Relaxed structures: BiNbO4

Biaxial strain was applied to BiNbO4 in the (001) plane. Positive strain is tensile. The atoms and the rest of the lattice relaxed, so that the only stress is the imposed one.

BiNbO4 (Cmc21), relaxed in HSE06 (VASP):
{"group": "Cmc2_1", "cell": {"a": 3.892, "b": 15.152, "c": 5.659}, "sites": [["Bi", "4a", 0, 0.1938, 0.0042], ["Nb", "4a", 0, 0.4175, 0.9581], ["O", "4a", 0, 0.0932, 0.4175], ["O", "4a", 0, 0.3022, 0.7258], ["O", "4a", 0, 0.3235, 0.1925], ["O", "4a", 0, 0.4848, 0.6493]]}

BiNbO4 (Cmc21), -1.5% biaxial strain in the (001) plane, relaxed in HSE06 (VASP):
{"group": "Cmc2_1", "cell": {"a": 3.834, "b": 14.924, "c": 5.734}, "sites": [["Bi", "4a", 0, 0.1918, 0.0138], ["Nb", "4a", 0, 0.4184, 0.9592], ["O", "4a", 0, 0.0928, 0.4091], ["O", "4a", 0, 0.3003, 0.731], ["O", "4a", 0, 0.3259, 0.1926], ["O", "4a", 0, 0.4813, 0.6418]]}

BiNbO4 (Cmc21), -1.5% biaxial strain in the (001) plane, relaxed in PBEsol (VASP):
{"group": "Cmc2_1", "cell": {"a": 3.845, "b": 14.804, "c": 5.662}, "sites": [["Bi", "4a", 0, 0.188, 0.0084], ["Nb", "4a", 0, 0.4185, 0.959], ["O", "4a", 0, 0.0925, 0.4125], ["O", "4a", 0, 0.2986, 0.7341], ["O", "4a", 0, 0.3281, 0.2041], ["O", "4a", 0, 0.4749, 0.6292]]}

BiNbO4 (Cmc21), -1.5% biaxial strain in the (001) plane, relaxed in r2SCAN (VASP):
{"group": "Cmc2_1", "cell": {"a": 3.857, "b": 14.865, "c": 5.706}, "sites": [["Bi", "4a", 0, 0.1894, 0.0085], ["Nb", "4a", 0, 0.4185, 0.9598], ["O", "4a", 0, 0.0927, 0.414], ["O", "4a", 0, 0.2991, 0.7321], ["O", "4a", 0, 0.3268, 0.1994], ["O", "4a", 0, 0.4768, 0.6336]]}

BiNbO4 (Cmc21), -0.75% biaxial strain in the (001) plane, relaxed in HSE06 (VASP):
{"group": "Cmc2_1", "cell": {"a": 3.863, "b": 15.037, "c": 5.695}, "sites": [["Bi", "4a", 0, 0.1928, 0.009], ["Nb", "4a", 0, 0.418, 0.9586], ["O", "4a", 0, 0.093, 0.4134], ["O", "4a", 0, 0.3012, 0.7284], ["O", "4a", 0, 0.3247, 0.1928], ["O", "4a", 0, 0.483, 0.6452]]}

BiNbO4 (Cmc21), -0.75% biaxial strain in the (001) plane, relaxed in PBEsol (VASP):
{"group": "Cmc2_1", "cell": {"a": 3.875, "b": 14.916, "c": 5.629}, "sites": [["Bi", "4a", 0, 0.1893, 0.005], ["Nb", "4a", 0, 0.4181, 0.9583], ["O", "4a", 0, 0.0928, 0.4168], ["O", "4a", 0, 0.2995, 0.7317], ["O", "4a", 0, 0.3269, 0.2035], ["O", "4a", 0, 0.4765, 0.6321]]}

BiNbO4 (Cmc21), -0.75% biaxial strain in the (001) plane, relaxed in r2SCAN (VASP):
{"group": "Cmc2_1", "cell": {"a": 3.887, "b": 14.978, "c": 5.668}, "sites": [["Bi", "4a", 0, 0.1904, 0.0043], ["Nb", "4a", 0, 0.4181, 0.9591], ["O", "4a", 0, 0.0929, 0.4186], ["O", "4a", 0, 0.2999, 0.7298], ["O", "4a", 0, 0.3256, 0.1992], ["O", "4a", 0, 0.4783, 0.6363]]}

BiNbO4 (Cmc21), +0.75% biaxial strain in the (001) plane, relaxed in HSE06 (VASP):
{"group": "Cmc2_1", "cell": {"a": 3.922, "b": 15.264, "c": 5.627}, "sites": [["Bi", "4a", 0, 0.1947, 0.0007], ["Nb", "4a", 0, 0.4171, 0.9576], ["O", "4a", 0, 0.0934, 0.4204], ["O", "4a", 0, 0.3031, 0.7235], ["O", "4a", 0, 0.3227, 0.1923], ["O", "4a", 0, 0.4866, 0.6529]]}

BiNbO4 (Cmc21), +0.75% biaxial strain in the (001) plane, relaxed in PBEsol (VASP):
{"group": "Cmc2_1", "cell": {"a": 3.933, "b": 15.142, "c": 5.572}, "sites": [["Bi", "4a", 0, 0.1916, 0.5005], ["Nb", "4a", 0, 0.4173, 0.5428], ["O", "4a", 0, 0.0933, 0.0768], ["O", "4a", 0, 0.3013, 0.7731], ["O", "4a", 0, 0.3247, 0.2978], ["O", "4a", 0, 0.4798, 0.8615]]}

BiNbO4 (Cmc21), +0.75% biaxial strain in the (001) plane, relaxed in r2SCAN (VASP):
{"group": "Cmc2_1", "cell": {"a": 3.945, "b": 15.204, "c": 5.604}, "sites": [["Bi", "4a", 0, 0.1924, 0.9971], ["Nb", "4a", 0, 0.4174, 0.9581], ["O", "4a", 0, 0.0932, 0.426], ["O", "4a", 0, 0.3016, 0.7254], ["O", "4a", 0, 0.3236, 0.1985], ["O", "4a", 0, 0.4813, 0.6422]]}

BiNbO4 (Cmc21), +1.5% biaxial strain in the (001) plane, relaxed in HSE06 (VASP):
{"group": "Cmc2_1", "cell": {"a": 3.951, "b": 15.378, "c": 5.598}, "sites": [["Bi", "4a", 0, 0.1956, 0.9976], ["Nb", "4a", 0, 0.4168, 0.9572], ["O", "4a", 0, 0.0936, 0.4227], ["O", "4a", 0, 0.3038, 0.7213], ["O", "4a", 0, 0.3219, 0.192], ["O", "4a", 0, 0.4884, 0.6566]]}

BiNbO4 (Cmc21), +1.5% biaxial strain in the (001) plane, relaxed in PBEsol (VASP):
{"group": "Cmc2_1", "cell": {"a": 3.963, "b": 15.254, "c": 5.548}, "sites": [["Bi", "4a", 0, 0.1927, 0.9972], ["Nb", "4a", 0, 0.4169, 0.9567], ["O", "4a", 0, 0.0936, 0.4254], ["O", "4a", 0, 0.3021, 0.7246], ["O", "4a", 0, 0.3237, 0.2014], ["O", "4a", 0, 0.4817, 0.6421]]}

BiNbO4 (Cmc21), +1.5% biaxial strain in the (001) plane, relaxed in r2SCAN (VASP):
{"group": "Cmc2_1", "cell": {"a": 3.975, "b": 15.318, "c": 5.578}, "sites": [["Bi", "4a", 0, 0.1934, 0.9945], ["Nb", "4a", 0, 0.417, 0.9578], ["O", "4a", 0, 0.0935, 0.4284], ["O", "4a", 0, 0.3024, 0.7233], ["O", "4a", 0, 0.3227, 0.1979], ["O", "4a", 0, 0.4829, 0.6455]]}

BiNbO4 (Cmc21), +1.5% biaxial strain in the (001) plane, other dimensions held, relaxed in HSE06 (VASP):
{"group": "Cmc2_1", "cell": {"a": 3.951, "b": 15.378, "c": 5.659}, "sites": [["Bi", "4a", 0, 0.196, 0.0039], ["Nb", "4a", 0, 0.417, 0.957], ["O", "4a", 0, 0.0934, 0.4176], ["O", "4a", 0, 0.3039, 0.7218], ["O", "4a", 0, 0.3223, 0.1888], ["O", "4a", 0, 0.4897, 0.6584]]}

BiNbO4 (Cmc21), +1.5% biaxial strain in the (001) plane, other dimensions held, relaxed in PBEsol (VASP):
{"group": "Cmc2_1", "cell": {"a": 3.963, "b": 15.254, "c": 5.6}, "sites": [["Bi", "4a", 0, 0.1934, 0.0008], ["Nb", "4a", 0, 0.4169, 0.9564], ["O", "4a", 0, 0.0936, 0.4216], ["O", "4a", 0, 0.3023, 0.7244], ["O", "4a", 0, 0.3237, 0.1987], ["O", "4a", 0, 0.4833, 0.6455]]}

BiNbO4 (Cmc21), +1.5% biaxial strain in the (001) plane, other dimensions held, relaxed in r2SCAN (VASP):
{"group": "Cmc2_1", "cell": {"a": 3.975, "b": 15.318, "c": 5.635}, "sites": [["Bi", "4a", 0, 0.1941, 0.9996], ["Nb", "4a", 0, 0.4171, 0.9575], ["O", "4a", 0, 0.0935, 0.4234], ["O", "4a", 0, 0.3025, 0.7231], ["O", "4a", 0, 0.3228, 0.1948], ["O", "4a", 0, 0.4847, 0.649]]}
